Relaxed structures: Nb5Si3

In Nb5Si3, one Si atom in 12 was replaced by Rh or Re. All runs used one cell of 32 atoms, in which the atoms and the lattice relaxed.

Rh substituting for Si in Nb5Si3 (P63/mcm), 1 in 12, relaxed in r2SCAN:
{"group": "Amm2", "cell": {"a": 10.484, "b": 13.24, "c": 7.516}, "sites": [["Nb", "2a", 0, 0, 0.2517], ["Nb", "2b", 0.5, 0, 0.2377], ["Nb", "4c", 0.2541, 0, 0.7569], ["Nb", "4d", 0, 0.127, 0.8771], ["Nb", "4e", 0.5, 0.1278, 0.8709], ["Nb", "8f", 0.1252, 0.1659, 0.5012], ["Nb", "8f", 0.2442, 0.1262, 0.1256], ["Nb", "8f", 0.3749, 0.17, 0.4991], ["Rh", "2b", 0.5, 0, 0.5924], ["Si", "2a", 0, 0, 0.6105], ["Si", "4c", 0.2571, 0, 0.3967], ["Si", "4d", 0, 0.1972, 0.1987], ["Si", "4e", 0.5, 0.1947, 0.1945], ["Si", "8f", 0.2501, 0.196, 0.8036]]}

Rh substituting for Si in Nb5Si3 (P63/mcm), 1 in 12, relaxed in PBEsol:
{"group": "Amm2", "cell": {"a": 10.418, "b": 13.146, "c": 7.479}, "sites": [["Nb", "2a", 0, 0, 0.2506], ["Nb", "2b", 0.5, 0, 0.2387], ["Nb", "4c", 0.2538, 0, 0.7565], ["Nb", "4d", 0, 0.1265, 0.8773], ["Nb", "4e", 0.5, 0.1269, 0.8716], ["Nb", "8f", 0.1252, 0.1659, 0.501], ["Nb", "8f", 0.2451, 0.1259, 0.1254], ["Nb", "8f", 0.375, 0.1698, 0.4992], ["Rh", "2b", 0.5, 0, 0.5933], ["Si", "2a", 0, 0, 0.6097], ["Si", "4c", 0.2566, 0, 0.3966], ["Si", "4d", 0, 0.1973, 0.1985], ["Si", "4e", 0.5, 0.195, 0.1949], ["Si", "8f", 0.2499, 0.196, 0.8036]]}

Rh substituting for Si in Nb5Si3 (P63/mcm), 1 in 12, relaxed in HISS:
{"group": "Amm2", "cell": {"a": 10.412, "b": 13.173, "c": 7.462}, "sites": [["Nb", "2a", 0, 0, 0.2568], ["Nb", "2b", 0.5, 0, 0.2355], ["Nb", "4c", 0.2568, 0, 0.7603], ["Nb", "4d", 0, 0.1278, 0.8785], ["Nb", "4e", 0.5, 0.129, 0.8684], ["Nb", "8f", 0.125, 0.1657, 0.5018], ["Nb", "8f", 0.2417, 0.1253, 0.1241], ["Nb", "8f", 0.3747, 0.1703, 0.4984], ["Rh", "2b", 0.5, 0, 0.5898], ["Si", "2a", 0, 0, 0.6137], ["Si", "4c", 0.258, 0, 0.3979], ["Si", "4d", 0, 0.1972, 0.1996], ["Si", "4e", 0.5, 0.194, 0.1932], ["Si", "8f", 0.2504, 0.1964, 0.8029]]}

Rh substituting for Si in Nb5Si3 (P63/mcm), 1 in 12, relaxed in HSE06:
{"group": "Amm2", "cell": {"a": 10.444, "b": 13.195, "c": 7.487}, "sites": [["Nb", "2a", 0, 0, 0.2563], ["Nb", "2b", 0.5, 0, 0.2375], ["Nb", "4c", 0.2584, 0, 0.7584], ["Nb", "4d", 0, 0.1274, 0.8794], ["Nb", "4e", 0.5, 0.1288, 0.8681], ["Nb", "8f", 0.1251, 0.1656, 0.502], ["Nb", "8f", 0.2413, 0.1256, 0.1244], ["Nb", "8f", 0.3748, 0.1702, 0.4983], ["Rh", "2b", 0.5, 0, 0.59], ["Si", "2a", 0, 0, 0.6139], ["Si", "4c", 0.2576, 0, 0.3968], ["Si", "4d", 0, 0.1973, 0.2], ["Si", "4e", 0.5, 0.1938, 0.1927], ["Si", "8f", 0.2502, 0.1961, 0.8032]]}

Re substituting for Si in Nb5Si3 (P63/mcm), 1 in 12, relaxed in r2SCAN:
{"group": "Amm2", "cell": {"a": 10.52, "b": 13.282, "c": 7.496}, "sites": [["Nb", "2a", 0, 0, 0.2434], ["Nb", "2b", 0.5, 0, 0.2373], ["Nb", "4c", 0.2449, 0, 0.7591], ["Nb", "4d", 0, 0.1279, 0.8738], ["Nb", "4e", 0.5, 0.1258, 0.8708], ["Nb", "8f", 0.125, 0.165, 0.4997], ["Nb", "8f", 0.247, 0.126, 0.1268], ["Nb", "8f", 0.3743, 0.1698, 0.5016], ["Re", "2b", 0.5, 0, 0.5942], ["Si", "2a", 0, 0, 0.6068], ["Si", "4c", 0.2633, 0, 0.3992], ["Si", "4d", 0, 0.1973, 0.1967], ["Si", "4e", 0.5, 0.1943, 0.1962], ["Si", "8f", 0.2488, 0.1961, 0.8036]]}

Re substituting for Si in Nb5Si3 (P63/mcm), 1 in 12, relaxed in PBEsol:
{"group": "Amm2", "cell": {"a": 10.451, "b": 13.175, "c": 7.466}, "sites": [["Nb", "2a", 0, 0, 0.245], ["Nb", "2b", 0.5, 0, 0.238], ["Nb", "4c", 0.2458, 0, 0.7577], ["Nb", "4d", 0, 0.1272, 0.8749], ["Nb", "4e", 0.5, 0.1249, 0.8717], ["Nb", "8f", 0.125, 0.1651, 0.4999], ["Nb", "8f", 0.2468, 0.1256, 0.1263], ["Nb", "8f", 0.3744, 0.1697, 0.5009], ["Re", "2b", 0.5, 0, 0.5955], ["Si", "2a", 0, 0, 0.6072], ["Si", "4c", 0.262, 0, 0.3985], ["Si", "4d", 0, 0.1974, 0.1972], ["Si", "4e", 0.5, 0.1947, 0.196], ["Si", "8f", 0.2487, 0.1961, 0.8035]]}

Re substituting for Si in Nb5Si3 (P63/mcm), 1 in 12, relaxed in HISS:
{"group": "Amm2", "cell": {"a": 10.476, "b": 13.291, "c": 7.39}, "sites": [["Nb", "2a", 0, 0, 0.2003], ["Nb", "2b", 0.5, 0, 0.2325], ["Nb", "4c", 0.2381, 0, 0.7701], ["Nb", "4d", 0, 0.1263, 0.8732], ["Nb", "4e", 0.5, 0.1264, 0.8742], ["Nb", "8f", 0.1255, 0.1639, 0.4965], ["Nb", "8f", 0.2482, 0.1273, 0.1301], ["Nb", "8f", 0.3742, 0.1691, 0.5057], ["Re", "2b", 0.5, 0, 0.5868], ["Si", "2a", 0, 0, 0.5991], ["Si", "4c", 0.2678, 0, 0.4041], ["Si", "4d", 0, 0.1996, 0.1947], ["Si", "4e", 0.5, 0.1944, 0.2], ["Si", "8f", 0.2488, 0.1963, 0.8049]]}

Re substituting for Si in Nb5Si3 (P63/mcm), 1 in 12, relaxed in HSE06:
{"group": "Amm2", "cell": {"a": 10.5, "b": 13.313, "c": 7.41}, "sites": [["Nb", "2a", 0, 0, 0.1998], ["Nb", "2b", 0.5, 0, 0.2333], ["Nb", "4c", 0.2386, 0, 0.7686], ["Nb", "4d", 0, 0.1261, 0.8737], ["Nb", "4e", 0.5, 0.126, 0.8737], ["Nb", "8f", 0.1256, 0.1639, 0.4967], ["Nb", "8f", 0.2478, 0.1275, 0.1305], ["Nb", "8f", 0.3744, 0.1692, 0.5053], ["Re", "2b", 0.5, 0, 0.5886], ["Si", "2a", 0, 0, 0.5994], ["Si", "4c", 0.2673, 0, 0.4035], ["Si", "4d", 0, 0.1997, 0.195], ["Si", "4e", 0.5, 0.1943, 0.1995], ["Si", "8f", 0.2489, 0.1959, 0.8052]]}
